Relaxed structures: Pd2GeSi

Films of Pd2GeSi with (100) faces were cut to different thicknesses. Each has the bulk's composition, and bare surfaces. Indices refer to the conventional cell of the ordered crystal (Pmn21). The in-plane lattice was held at the bulk's, and all atoms relaxed.

Pd2GeSi (Pmn21), relaxed in PBEsol (GPAW):
{"group": "Pmn2_1", "cell": {"a": 3.474, "b": 5.689, "c": 6.156}, "sites": [["Ge", "2a", 0, 0.9319, 0.4247], ["Pd", "2a", 0, 0.2654, 0.6889], ["Pd", "2a", 0, 0.7449, 0.8095], ["Si", "2a", 0, 0.4317, 0.0769]]}

The (100) surface of Pd2GeSi (Pmn21), 3.5 Å film, relaxed in PBEsol (GPAW):
8
Lattice="5.6896 0 0 0 6.1558 0 0 0 14.7294" pbc="T T F"
Ge 0.387 3.432 6.174
Pd 4.292 1.764 6.613
Pd 1.278 1.114 6.869
Si 3.194 6.002 7.222
Si 2.495 2.924 7.507
Pd 4.412 4.192 7.86
Pd 1.397 4.842 8.117
Ge 5.303 0.354 8.556

The (100) surface of Pd2GeSi (Pmn21), 5.2 Å film, relaxed in PBEsol (GPAW):
12
Lattice="5.6896 0 0 0 6.1558 0 0 0 16.4588" pbc="T T F"
Ge 0.402 3.438 6.543
Pd 4.164 1.89 6.643
Pd 1.402 1.176 6.678
Si 3.243 5.838 6.667
Ge 5.336 0.429 8.229
Si 2.486 2.633 8.229
Pd 4.256 4.25 8.229
Pd 1.505 4.939 8.229
Pd 1.402 1.176 9.781
Pd 4.164 1.89 9.816
Si 3.243 5.838 9.792
Ge 0.402 3.438 9.916

The (100) surface of Pd2GeSi (Pmn21), 6.9 Å film, relaxed in PBEsol (GPAW):
16
Lattice="5.6896 0 0 0 6.1558 0 0 0 18.1882" pbc="T T F"
Ge 0.41 3.484 6.492
Pd 1.408 1.174 6.678
Pd 4.198 1.881 6.678
Si 3.25 5.833 6.694
Ge 5.353 0.414 8.238
Si 2.47 2.635 8.178
Pd 4.258 4.251 8.224
Pd 1.524 4.95 8.257
Pd 4.165 1.872 9.931
Ge 0.336 3.492 9.95
Pd 1.432 1.173 9.965
Si 3.22 5.713 10.01
Si 2.439 2.756 11.494
Pd 4.282 4.252 11.511
Pd 1.491 4.959 11.511
Ge 5.28 0.406 11.696
